Relaxed structures: Mg2Hg3Zn2Te7

The amount of Sb in Mg2Hg3Zn2Te7 was varied, by putting it in place of one Te atom (site 5 of 7) in cells of 42, 28 and 14 atoms. In each cell the atoms and the lattice relaxed.

Mg2Hg3Zn2Te7 (Cm), relaxed in PBEsol:
{"group": "Cm", "cell": {"a": 19.534, "b": 4.499, "c": 11.016, "beta": 111.62}, "sites": [["Hg", "2a", 0.0742, 0.5, 0.2221], ["Hg", "2a", 0.2924, 0, 0.3659], ["Hg", "2a", 0.4237, 0, 0.7772], ["Mg", "2a", 0.1395, 0, 0.9211], ["Mg", "2a", 0.356, 0.5, 0.0714], ["Te", "2a", 0.0688, 0.5, 0.9634], ["Te", "2a", 0.1435, 0, 0.6685], ["Te", "2a", 0.2179, 0.5, 0.4073], ["Te", "2a", 0.2825, 0, 0.1039], ["Te", "2a", 0.3468, 0.5, 0.812], ["Te", "2a", 0.4407, 0, 0.5347], ["Te", "2a", 0.4982, 0.5, 0.2594], ["Zn", "2a", 0.0055, 0, 0.5023], ["Zn", "2a", 0.2104, 0.5, 0.6405]]}

Mg2Hg3Zn2Te7 (Cm), relaxed in r2SCAN+D3(BJ)-ATM+SOC:
{"group": "Cm", "cell": {"a": 19.572, "b": 4.505, "c": 11.027, "beta": 111.65}, "sites": [["Hg", "2a", 0.0743, 0.5, 0.2215], ["Hg", "2a", 0.2922, 0, 0.3654], ["Hg", "2a", 0.4238, 0, 0.7772], ["Mg", "2a", 0.1396, 0, 0.9218], ["Mg", "2a", 0.3558, 0.5, 0.0718], ["Te", "2a", 0.0693, 0.5, 0.9629], ["Te", "2a", 0.1433, 0, 0.6697], ["Te", "2a", 0.2177, 0.5, 0.4073], ["Te", "2a", 0.2826, 0, 0.1031], ["Te", "2a", 0.3473, 0.5, 0.8134], ["Te", "2a", 0.4403, 0, 0.5344], ["Te", "2a", 0.4977, 0.5, 0.2582], ["Zn", "2a", 0.0054, 0, 0.5018], ["Zn", "2a", 0.2107, 0.5, 0.6413]]}

Mg2Hg3Zn2Te7 (Cm), relaxed in HSE06:
{"group": "Cm", "cell": {"a": 19.723, "b": 4.539, "c": 11.107, "beta": 111.75}, "sites": [["Hg", "2a", 0.0734, 0.5, 0.2204], ["Hg", "2a", 0.2911, 0, 0.3642], ["Hg", "2a", 0.4246, 0, 0.7786], ["Mg", "2a", 0.1403, 0, 0.9224], ["Mg", "2a", 0.3557, 0.5, 0.0716], ["Te", "2a", 0.0701, 0.5, 0.9631], ["Te", "2a", 0.1434, 0, 0.6705], ["Te", "2a", 0.2171, 0.5, 0.4061], ["Te", "2a", 0.2831, 0, 0.1034], ["Te", "2a", 0.3483, 0.5, 0.8143], ["Te", "2a", 0.4392, 0, 0.5344], ["Te", "2a", 0.4977, 0.5, 0.2577], ["Zn", "2a", 0.0049, 0, 0.5019], ["Zn", "2a", 0.2111, 0.5, 0.6416]]}

Sb substituting for Te (site 5 of 7) in Mg2Hg3Zn2Te7 (Cm), 4.76% Sb, relaxed in r2SCAN:
42
Lattice="-4.1676 0 10.2973 9.9257 -6.7422 0.011 9.9256 6.7422 0.011" pbc="T T T"
Mg 16.62 0 0.656
Mg 6.77 -2.238 0.766
Mg 6.77 2.238 0.766
Te 15.079 -2.269 1.06
Te 5.176 0 1.093
Te 15.079 2.269 1.06
Hg 10.422 -4.736 2.346
Hg 10.461 0 2.277
Hg 10.422 4.736 2.346
Te 8.837 -2.291 2.662
Sb 18.537 0 2.678
Te 8.837 2.291 2.662
Hg 14.265 -2.23 3.788
Hg 4.253 0 3.805
Hg 14.265 2.23 3.788
Te 2.626 -2.276 4.194
Te 12.546 0 4.182
Te 2.626 2.277 4.194
Zn 7.958 -2.251 5.155
Zn -1.937 0 5.167
Zn 7.958 2.251 5.155
Te 6.529 0 5.499
Te 6.529 -4.49 5.55
Te 6.529 4.49 5.55
Zn 1.528 -2.25 6.601
Zn 11.438 0 6.587
Zn 1.528 2.25 6.601
Te 9.983 -2.246 6.897
Te 0.078 0 6.908
Te 9.983 2.246 6.897
Hg 5.177 0 7.989
Hg 5.2 -4.479 8.064
Hg 5.2 4.479 8.064
Te 13.432 0 8.338
Te 3.495 -2.243 8.396
Te 3.495 2.243 8.396
Mg 8.846 -2.258 9.487
Mg -1.049 0 9.494
Mg 8.846 2.258 9.487
Te 7.287 0 9.912
Te 7.303 -4.502 9.958
Te 7.303 4.502 9.958

Sb substituting for Te (site 5 of 7) in Mg2Hg3Zn2Te7 (Cm), 4.76% Sb, relaxed in PBEsol:
42
Lattice="-4.1339 0 10.2247 9.8483 -6.6835 0.0122 9.8483 6.6834 0.0121" pbc="T T T"
Mg 16.499 0 0.649
Mg 6.732 -2.221 0.762
Mg 6.732 2.221 0.761
Te 14.954 -2.251 1.066
Te 5.133 0 1.096
Te 14.954 2.251 1.066
Hg 10.347 -4.678 2.331
Hg 10.384 0 2.271
Hg 10.347 4.678 2.331
Te 8.784 -2.275 2.658
Sb 18.398 0 2.669
Te 8.784 2.275 2.658
Hg 14.15 -2.217 3.768
Hg 4.23 0 3.779
Hg 14.15 2.217 3.768
Te 12.457 0 4.149
Te 2.61 -2.252 4.16
Te 2.61 2.252 4.16
Zn 7.892 -2.233 5.128
Zn -1.928 0 5.139
Zn 7.892 2.232 5.128
Te 6.477 -4.453 5.515
Te 6.477 0 5.467
Te 6.477 4.453 5.515
Zn 1.516 -2.229 6.547
Zn 11.35 0 6.532
Zn 1.515 2.229 6.547
Te 9.913 -2.227 6.839
Te 9.913 2.227 6.839
Te 0.082 0 6.851
Hg 5.138 0 7.938
Hg 5.156 -4.439 8.001
Hg 5.156 4.439 8.001
Te 3.47 -2.223 8.323
Te 13.332 0 8.264
Te 3.47 2.223 8.323
Mg 8.776 -2.241 9.414
Mg -1.043 0 9.423
Mg 8.776 2.241 9.414
Te 7.222 -4.464 9.897
Te 7.212 0 9.852
Te 7.222 4.463 9.897

Sb substituting for Te (site 5 of 7) in Mg2Hg3Zn2Te7 (Cm), 4.76% Sb, relaxed in HSE06:
42
Lattice="-4.1772 0 10.314 9.9322 -6.7469 0.0044 9.9322 6.747 0.0044" pbc="T T T"
Mg 16.648 0 0.667
Mg 6.778 -2.245 0.755
Mg 6.778 2.245 0.755
Te 15.094 -2.268 1.054
Te 5.19 0 1.094
Te 15.094 2.268 1.054
Hg 10.451 -4.71 2.317
Hg 10.464 0 2.272
Hg 10.451 4.71 2.317
Te 8.843 -2.296 2.659
Sb 18.584 0 2.67
Te 8.843 2.296 2.659
Hg 14.246 -2.235 3.761
Hg 4.254 0 3.788
Hg 14.246 2.235 3.761
Te 2.627 -2.27 4.191
Te 12.547 0 4.171
Te 2.627 2.27 4.191
Zn 7.939 -2.256 5.165
Zn -1.959 0 5.174
Zn 7.939 2.256 5.165
Te 6.493 -4.496 5.545
Te 6.501 0 5.512
Te 6.493 4.496 5.545
Zn 1.527 -2.248 6.616
Zn 11.445 0 6.596
Zn 1.527 2.248 6.616
Te 9.978 -2.249 6.907
Te 0.064 0 6.929
Te 9.978 2.249 6.907
Hg 5.184 0 8.021
Hg 5.199 -4.49 8.068
Hg 5.199 4.49 8.068
Te 3.513 -2.247 8.411
Te 13.446 0 8.36
Te 3.513 2.247 8.411
Mg 8.853 -2.258 9.498
Mg -1.049 0 9.515
Mg 8.853 2.258 9.498
Te 7.29 0 9.933
Te 7.304 -4.505 9.957
Te 7.304 4.505 9.957

Sb substituting for Te (site 5 of 7) in Mg2Hg3Zn2Te7 (Cm), 7.14% Sb, relaxed in r2SCAN:
28
Lattice="0.0018 -8.9639 -0.0107 9.9321 -2.2429 0.013 -4.1644 -4.4689 10.3074" pbc="T T T"
Mg 6.69 -6.709 0.657
Mg 6.807 -2.258 0.767
Te 5.174 -8.996 1.044
Te 5.142 -4.454 1.069
Hg 0.497 -6.512 2.326
Hg 0.492 -2.441 2.332
Te -1.049 -8.96 2.646
Sb 8.634 -6.723 2.664
Hg 4.354 -8.951 3.763
Hg 4.298 -4.478 3.81
Te 2.631 -11.181 4.167
Te 2.632 -6.734 4.191
Zn -1.958 -8.958 5.131
Zn -1.931 -4.467 5.164
Te 6.544 -8.961 5.539
Te 6.534 -4.471 5.544
Zn 1.526 -11.196 6.569
Zn 1.542 -6.717 6.605
Te 0.065 -8.956 6.883
Te 0.075 -4.477 6.914
Hg 5.2 -8.958 8.044
Hg 5.228 -13.431 8.055
Te 3.5 -11.199 8.343
Te 3.515 -6.71 8.396
Mg -1.063 -13.451 9.49
Mg -1.066 -8.946 9.472
Te -2.644 -6.717 9.943
Te -2.612 -11.2 9.951

Sb substituting for Te (site 5 of 7) in Mg2Hg3Zn2Te7 (Cm), 7.14% Sb, relaxed in PBEsol:
28
Lattice="0.0014 -8.8861 -0.0097 9.8463 -2.223 0.0152 -4.1265 -4.4314 10.2399" pbc="T T T"
Mg 6.643 -6.65 0.654
Mg 6.767 -2.238 0.767
Te 5.123 -8.921 1.053
Te 5.09 -4.411 1.076
Hg 0.506 -6.471 2.313
Hg 0.497 -2.404 2.316
Te -1.022 -8.882 2.647
Sb 8.569 -6.665 2.657
Hg 4.313 -8.875 3.743
Hg 4.268 -4.439 3.786
Te 2.613 -11.086 4.138
Te 2.616 -6.674 4.163
Zn -1.948 -8.88 5.106
Zn -1.919 -4.431 5.135
Te 6.484 -8.882 5.509
Te 6.476 -4.434 5.513
Zn 1.513 -11.1 6.519
Zn 1.529 -6.659 6.556
Te 0.07 -8.878 6.831
Te 0.081 -4.439 6.86
Hg 5.179 -13.314 8
Hg 5.152 -8.881 7.987
Te 3.472 -11.103 8.275
Te 3.486 -6.652 8.33
Mg -1.053 -13.337 9.422
Mg -1.061 -8.868 9.406
Te -2.612 -11.106 9.895
Te -2.646 -6.658 9.887

Sb substituting for Te (site 5 of 7) in Mg2Hg3Zn2Te7 (Cm), 7.14% Sb, relaxed in HSE06:
28
Lattice="0.0034 -8.9673 -0.0206 9.9491 -2.2455 0.0197 -4.161 -4.4585 10.309" pbc="T T T"
Mg 6.725 -6.71 0.669
Mg 6.814 -2.253 0.76
Te 5.192 -8.991 1.047
Te 5.163 -4.457 1.068
Hg 0.507 -6.545 2.294
Hg 0.516 -2.407 2.32
Te -1.064 -8.965 2.637
Sb 8.674 -6.724 2.669
Hg 4.339 -8.948 3.747
Hg 4.298 -4.479 3.788
Te 2.641 -11.184 4.151
Te 2.633 -6.728 4.17
Zn -1.982 -8.95 5.149
Zn -1.939 -4.454 5.18
Te 6.528 -8.948 5.529
Te 6.514 -4.468 5.544
Zn 1.546 -11.195 6.575
Zn 1.557 -6.712 6.608
Te 0.068 -8.952 6.888
Te 0.079 -4.473 6.933
Hg 5.245 -13.432 8.065
Hg 5.229 -8.957 8.058
Te 3.538 -11.195 8.353
Te 3.549 -6.71 8.402
Mg -1.041 -13.449 9.497
Mg -1.045 -8.942 9.478
Te -2.602 -11.197 9.936
Te -2.633 -6.716 9.938

Sb substituting for Te (site 5 of 7) in Mg2Hg3Zn2Te7 (Cm), 14.3% Sb, relaxed in r2SCAN:
14
Lattice="0.0014 -4.4437 0.0008 -9.9652 2.2248 -0.0331 4.1614 0.0006 -10.3385" pbc="T T T"
Mg 0.965 0.001 -9.708
Te -0.627 -2.221 -9.284
Hg -5.395 0.006 -7.998
Sb 2.905 0.001 -7.662
Hg -1.439 -2.222 -6.535
Te -3.173 -0.001 -6.202
Zn -7.716 -2.219 -5.172
Te 0.781 -2.222 -4.789
Zn -4.236 0.002 -3.787
Te -5.704 -2.22 -3.43
Hg -0.515 -2.221 -2.234
Te -2.255 0.001 -2.008
Mg -6.832 -2.217 -0.846
Te -8.417 0.004 -0.357

Sb substituting for Te (site 5 of 7) in Mg2Hg3Zn2Te7 (Cm), 14.3% Sb, relaxed in PBEsol:
14
Lattice="0.0011 -4.4179 0.0008 -9.854 2.2114 -0.0253 4.1229 0.0008 -10.2759" pbc="T T T"
Mg 0.979 -0.001 -9.641
Te -0.618 -2.21 -9.202
Hg -5.317 0.005 -7.952
Sb 2.903 0.002 -7.607
Hg -1.426 -2.209 -6.489
Te -3.131 0 -6.161
Zn -7.635 -2.206 -5.136
Te 0.772 -2.209 -4.754
Zn -4.189 0.002 -3.765
Te -5.634 -2.207 -3.41
Hg -0.513 -2.209 -2.237
Te -2.226 0 -2.004
Mg -6.76 -2.203 -0.838
Te -8.347 0.006 -0.338

Sb substituting for Te (site 5 of 7) in Mg2Hg3Zn2Te7 (Cm), 14.3% Sb, relaxed in r2SCAN+D3(BJ)-ATM+SOC:
14
Lattice="0.0002 -4.4288 -0.0012 -9.8761 2.2148 -0.0282 4.1282 -0.0029 -10.2694" pbc="T T T"
Mg 0.974 -0.002 -9.622
Te -0.618 -2.217 -9.218
Hg -5.331 -0.002 -7.941
Sb 2.923 -0.002 -7.621
Hg -1.423 -2.215 -6.495
Te -3.133 -0.001 -6.16
Zn -7.66 -2.214 -5.156
Te 0.762 -2.215 -4.748
Zn -4.205 -0.001 -3.759
Te -5.661 -2.216 -3.408
Hg -0.522 -2.216 -2.224
Te -2.236 -0.001 -1.987
Mg -6.782 -2.215 -0.837
Te -8.353 -0.001 -0.349

Sb substituting for Te (site 5 of 7) in Mg2Hg3Zn2Te7 (Cm), 14.3% Sb, relaxed in HSE06:
14
Lattice="0.0006 -4.4427 -0.0002 -9.9846 2.2226 -0.0247 4.1779 -0.001 -10.3607" pbc="T T T"
Mg 0.984 0 -9.718
Te -0.613 -2.222 -9.295
Hg -5.368 0.002 -8.043
Sb 2.924 0 -7.673
Hg -1.461 -2.222 -6.572
Te -3.174 -0.001 -6.214
Zn -7.75 -2.22 -5.16
Te 0.746 -2.222 -4.804
Zn -4.237 0 -3.78
Te -5.719 -2.221 -3.418
Hg -0.515 -2.221 -2.241
Te -2.241 0 -1.994
Mg -6.835 -2.221 -0.833
Te -8.429 0 -0.364
